Relaxed structures: GaAlB4N6

One point defect at a time was put into GaAlB4N6: N vacancy (site 4 of 6); N vacancy (site 6 of 6). The perfect cell has 36 atoms. Its lattice was held, and the atoms relaxed.

GaAlB4N6 (Cm), relaxed in r2SCAN:
{"group": "Cm", "cell": {"a": 10.225, "b": 2.741, "c": 6.692, "beta": 105.94}, "sites": [["Al", "2a", 0.2278, 0.5, 0.9564], ["B", "2a", 0.1131, 0, 0.2266], ["B", "2a", 0.2829, 0.5, 0.5371], ["B", "2a", 0.3823, 0, 0.2765], ["B", "2a", 0.4438, 0, 0.8847], ["Ga", "2a", 0.0554, 0, 0.6068], ["N", "2a", 0.0108, 0.5, 0.1578], ["N", "2a", 0.0596, 0.5, 0.7904], ["N", "2a", 0.1937, 0, 0.4729], ["N", "2a", 0.2376, 0, 0.1295], ["N", "2a", 0.3532, 0.5, 0.8027], ["N", "2a", 0.3898, 0.5, 0.4085]]}

GaAlB4N6 (Cm), relaxed in PBE:
{"group": "Cm", "cell": {"a": 10.287, "b": 2.754, "c": 6.733, "beta": 106.02}, "sites": [["Al", "2a", 0.228, 0.5, 0.9564], ["B", "2a", 0.113, 0, 0.2264], ["B", "2a", 0.2831, 0.5, 0.5369], ["B", "2a", 0.3823, 0, 0.2767], ["B", "2a", 0.4434, 0, 0.8849], ["Ga", "2a", 0.0559, 0, 0.6068], ["N", "2a", 0.0106, 0.5, 0.1577], ["N", "2a", 0.0592, 0.5, 0.7915], ["N", "2a", 0.1942, 0, 0.4723], ["N", "2a", 0.2375, 0, 0.1304], ["N", "2a", 0.3532, 0.5, 0.802], ["N", "2a", 0.3896, 0.5, 0.408]]}

GaAlB4N6 (Cm), relaxed in r2SCAN+D3(BJ)-ATM:
{"group": "Cm", "cell": {"a": 10.209, "b": 2.735, "c": 6.679, "beta": 105.96}, "sites": [["Al", "2a", 0.2279, 0.5, 0.9564], ["B", "2a", 0.113, 0, 0.2265], ["B", "2a", 0.283, 0.5, 0.5372], ["B", "2a", 0.3823, 0, 0.2765], ["B", "2a", 0.4437, 0, 0.8849], ["Ga", "2a", 0.0555, 0, 0.6068], ["N", "2a", 0.0107, 0.5, 0.1576], ["N", "2a", 0.0596, 0.5, 0.7905], ["N", "2a", 0.1937, 0, 0.4729], ["N", "2a", 0.2375, 0, 0.1296], ["N", "2a", 0.3532, 0.5, 0.8026], ["N", "2a", 0.3898, 0.5, 0.4084]]}

A neutral N vacancy (site 4 of 6) in GaAlB4N6 (Cm), 36-atom cell, spin-polarized, relaxed in r2SCAN:
35
Lattice="-5.1126 -4.1108 0.0088 5.1126 -4.1108 -0.0088 -1.8265 0 6.4376" pbc="T T T"
N 2.071 -5.481 0.86
N -2.921 -4.118 0.864
N 2.192 -2.733 0.855
N -0.21 -1.37 1.016
N -0.173 -6.829 1.137
N -0.173 -4.133 1.137
B 0.573 -5.481 1.223
B -4.366 -4.111 1.5
B 0.747 -2.74 1.491
B -1.708 -6.829 1.826
B -1.708 -4.134 1.826
B -1.855 -1.37 1.858
N -1.794 -5.481 2.686
N 3.155 -4.125 2.67
N -1.957 -2.726 2.679
N -3.989 -4.195 3.076
N 1.123 -2.656 3.067
B -3.157 -5.481 3.454
B 1.857 -3.953 3.548
B -3.255 -2.898 3.557
Ga -0.019 -5.481 3.671
Ga -5.673 -4.122 3.907
Ga -0.56 -2.729 3.898
N -0.795 -6.792 5
N -0.795 -4.17 5
N -2.951 -5.481 5.144
N -0.839 -1.37 5.118
N 2.145 -4.04 5.188
N -2.968 -2.812 5.197
B -2.168 -6.806 5.479
B -2.168 -4.156 5.479
B -2.167 -1.37 5.757
Al -4.515 -5.481 6.176
Al 0.547 -4.099 6.165
Al -4.565 -2.753 6.174

A neutral N vacancy (site 4 of 6) in GaAlB4N6 (Cm), 36-atom cell, spin-polarized, relaxed in PBE:
35
Lattice="-5.1433 -4.1306 0.0125 5.1433 -4.1306 -0.0125 -1.8421 0 6.4763" pbc="T T T"
N 2.077 -5.507 0.868
N -2.938 -4.133 0.88
N 2.205 -2.751 0.867
N -0.224 -1.377 1.022
N -0.169 -6.859 1.203
B 0.567 -5.507 1.237
N -0.169 -4.155 1.203
B -4.395 -4.117 1.52
B 0.748 -2.768 1.508
B -1.713 -6.862 1.85
B -1.713 -4.153 1.85
B -1.868 -1.377 1.866
N -1.815 -5.507 2.705
N 3.167 -4.148 2.688
N -1.976 -2.736 2.7
N -4.008 -4.214 3.094
N 1.135 -2.671 3.081
B -3.175 -5.507 3.467
B 1.877 -3.968 3.57
B -3.266 -2.916 3.582
Ga 0.014 -5.507 3.665
Ga -5.701 -4.145 3.932
Ga -0.558 -2.739 3.92
N -0.813 -6.821 5.025
N -0.813 -4.194 5.025
N -2.977 -5.507 5.158
N 2.15 -4.056 5.204
N -2.993 -2.829 5.216
N -0.852 -1.377 5.162
B -2.196 -6.835 5.448
B -2.196 -4.18 5.448
B -2.186 -1.377 5.798
Al -4.543 -5.507 6.225
Al 0.539 -4.119 6.198
Al -4.605 -2.766 6.21

A neutral N vacancy (site 4 of 6) in GaAlB4N6 (Cm), 36-atom cell, spin-polarized, relaxed in r2SCAN+D3(BJ)-ATM:
35
Lattice="-5.1046 -4.1032 0.0097 5.1046 -4.1032 -0.0097 -1.8248 0 6.4253" pbc="T T T"
N 2.184 -2.725 0.85
N 2.069 -5.471 0.863
N -2.921 -4.113 0.859
N -0.208 -1.368 1.016
N -0.18 -6.818 1.093
N -0.18 -4.124 1.093
B 0.577 -5.471 1.219
B -4.36 -4.114 1.492
B 0.745 -2.725 1.482
B -1.712 -6.815 1.815
B -1.712 -4.127 1.815
B -1.846 -1.368 1.856
N -1.787 -5.471 2.677
N 3.153 -4.114 2.661
N -1.951 -2.724 2.671
N -3.984 -4.186 3.069
N 1.121 -2.652 3.06
B -3.149 -5.471 3.46
B 1.857 -3.943 3.541
B -3.248 -2.895 3.551
Ga -0.029 -5.471 3.669
Ga -5.664 -4.108 3.902
Ga -0.56 -2.73 3.893
N -0.794 -6.779 4.999
N -0.794 -4.163 4.999
N -2.947 -5.471 5.142
N -0.842 -1.368 5.102
N 2.142 -4.04 5.179
N -2.962 -2.798 5.188
B -2.162 -6.797 5.519
B -2.162 -4.145 5.519
B -2.172 -1.368 5.735
Al -4.512 -5.471 6.156
Al 0.55 -4.093 6.154
Al -4.555 -2.746 6.163

A neutral N vacancy (site 6 of 6) in GaAlB4N6 (Cm), 36-atom cell, spin-polarized, relaxed in r2SCAN:
35
Lattice="-5.1126 -4.1108 0.0088 5.1126 -4.1108 -0.0088 -1.8265 0 6.4376" pbc="T T T"
N 2.208 -5.462 0.81
N -2.939 -4.111 0.842
N 2.208 -2.76 0.81
N -0.183 -6.799 1.047
N -0.162 -4.111 1.012
N -0.183 -1.422 1.047
B 0.749 -5.463 1.415
B 0.749 -2.759 1.415
B -4.368 -4.111 1.479
B -1.714 -6.803 1.771
B -1.72 -4.111 1.783
B -1.714 -1.419 1.771
N -1.879 -5.462 2.646
N 3.204 -4.111 2.594
N -1.879 -2.76 2.646
N 1.12 -5.464 3.047
N 1.12 -2.758 3.047
N -4.044 -4.111 3.065
B 1.841 -4.111 3.135
B -3.197 -5.461 3.481
B -3.197 -2.76 3.481
Ga -0.547 -5.47 3.939
Ga -5.741 -4.111 3.945
Ga -0.547 -2.751 3.939
N -0.924 -6.856 5.11
N -0.924 -1.366 5.11
N -2.952 -5.393 5.188
N -0.699 -4.111 5.152
N -2.952 -2.829 5.188
B -2.125 -4.111 5.711
B -2.262 -6.71 5.791
B -2.262 -1.512 5.791
Al -4.561 -5.489 6.146
Al 0.974 -4.111 6.061
Al -4.561 -2.732 6.146

A neutral N vacancy (site 6 of 6) in GaAlB4N6 (Cm), 36-atom cell, spin-polarized, relaxed in PBE (doubtful):
35
Lattice="-5.1433 -4.1306 0.0125 5.1433 -4.1306 -0.0125 -1.8421 0 6.4763" pbc="T T T"
N 2.215 -5.485 0.816
N 2.215 -2.776 0.816
N -2.96 -4.131 0.853
N -0.189 -6.833 1.042
N -0.166 -4.131 1.017
N -0.189 -1.428 1.042
B 0.757 -5.485 1.426
B 0.757 -2.777 1.426
B -4.396 -4.131 1.486
B -1.729 -6.841 1.78
B -1.733 -4.131 1.796
B -1.729 -1.42 1.78
N 3.221 -4.131 2.598
N -1.895 -5.49 2.658
N -1.895 -2.771 2.658
N 1.127 -5.495 3.053
N -4.065 -4.131 3.081
N 1.127 -2.766 3.053
B 1.852 -4.131 3.167
B -3.219 -5.491 3.497
B -3.219 -2.77 3.497
Ga -0.548 -5.498 3.961
Ga -5.779 -4.131 3.97
Ga -0.548 -2.764 3.961
N -0.943 -6.891 5.151
N -2.974 -5.425 5.22
N -0.718 -4.131 5.189
N -2.974 -2.836 5.22
N -0.943 -1.371 5.151
B -2.266 -6.729 5.844
B -2.14 -4.131 5.757
B -2.266 -1.532 5.844
Al 0.979 -4.131 6.084
Al -4.59 -5.518 6.186
Al -4.59 -2.743 6.186

A neutral N vacancy (site 6 of 6) in GaAlB4N6 (Cm), 36-atom cell, spin-polarized, relaxed in r2SCAN+D3(BJ)-ATM:
35
Lattice="-5.1046 -4.1032 0.0097 5.1046 -4.1032 -0.0097 -1.8248 0 6.4253" pbc="T T T"
N 2.204 -5.451 0.808
N -2.935 -4.103 0.84
N 2.204 -2.756 0.808
N -0.183 -6.788 1.045
N -0.163 -4.103 1.009
N -0.183 -1.418 1.045
B 0.748 -5.453 1.411
B 0.748 -2.753 1.411
B -4.363 -4.103 1.476
B -1.711 -6.791 1.769
B -1.717 -4.103 1.78
B -1.711 -1.416 1.769
N -1.876 -5.452 2.641
N 3.2 -4.103 2.589
N -1.876 -2.755 2.641
N 1.118 -5.454 3.041
N 1.118 -2.752 3.041
N -4.037 -4.103 3.06
B 1.838 -4.103 3.131
B -3.193 -5.451 3.476
B -3.193 -2.755 3.476
Ga -0.546 -5.461 3.931
Ga -5.73 -4.103 3.938
Ga -0.546 -2.746 3.931
N -0.925 -6.844 5.101
N -0.698 -4.103 5.143
N -0.925 -1.363 5.101
N -2.949 -5.383 5.177
N -2.949 -2.823 5.177
B -2.123 -4.103 5.702
B -2.261 -6.7 5.78
B -2.261 -1.507 5.78
Al 0.973 -4.103 6.048
Al -4.555 -5.48 6.134
Al -4.555 -2.727 6.134
